Relaxed structures: Na2HgO2

Films of Na2HgO2 with (110) faces were cut to different thicknesses. Each has the bulk's composition, and bare surfaces. The in-plane lattice was held at the bulk's, and all atoms relaxed.

Na2HgO2 (I4/mmm), relaxed in PBE (VASP):
{"group": "I4/mmm", "cell": {"a": 3.468, "c": 13.505}, "sites": [["Hg", "2a", 0, 0, 0], ["Na", "4e", 0, 0, 0.3236], ["O", "4e", 0, 0, 0.1489]]}

The (110) surface of Na2HgO2 (I4/mmm), 4.9 Å film, relaxed in PBE (VASP):
10
Lattice="4.904 0 0 -2.452 6.7526 0 0 0 15.452" pbc="T T F"
Hg 2.452 0 6.423
O 2.452 2.01 6.487
Na 0 2.41 6.544
Na 2.452 4.343 6.544
O 0 4.743 6.487
Na 2.452 2.41 8.908
Na 0 4.343 8.908
Hg 0 0 9.029
O 0 2.01 8.965
O 2.452 4.743 8.965

The (110) surface of Na2HgO2 (I4/mmm), 7.4 Å film, relaxed in PBE (VASP):
15
Lattice="4.904 0 0 -2.452 6.7526 0 0 0 17.9039" pbc="T T F"
Hg 2.452 0 6.402
O 2.452 2.006 6.478
Na 0 2.433 6.55
Na 2.452 4.32 6.55
O 0 4.747 6.478
Hg 0 0 8.952
O 0 2.017 8.952
Na 2.452 2.336 8.952
Na 0 4.417 8.952
O 2.452 4.735 8.952
O 2.452 2.006 11.426
Na 0 2.433 11.354
Na 2.452 4.32 11.354
O 0 4.747 11.426
Hg 2.452 0 11.502

The (110) surface of Na2HgO2 (I4/mmm), 9.8 Å film, relaxed in PBE (VASP):
20
Lattice="4.904 0 0 -2.452 6.7526 0 0 0 20.3559" pbc="T T F"
Hg 2.452 0 6.404
O 2.452 2.007 6.478
Na 0 2.433 6.546
Na 2.452 4.32 6.546
O 0 4.746 6.478
Hg 0 0 8.934
O 0 2.014 8.946
O 2.452 4.739 8.946
Na 2.452 2.361 8.957
Na 0 4.392 8.957
Hg 2.452 0 11.422
O 2.452 2.014 11.41
Na 0 2.361 11.398
Na 2.452 4.392 11.398
O 0 4.739 11.41
Na 2.452 2.433 13.81
Na 0 4.32 13.81
O 0 2.007 13.877
O 2.452 4.746 13.877
Hg 0 0 13.952
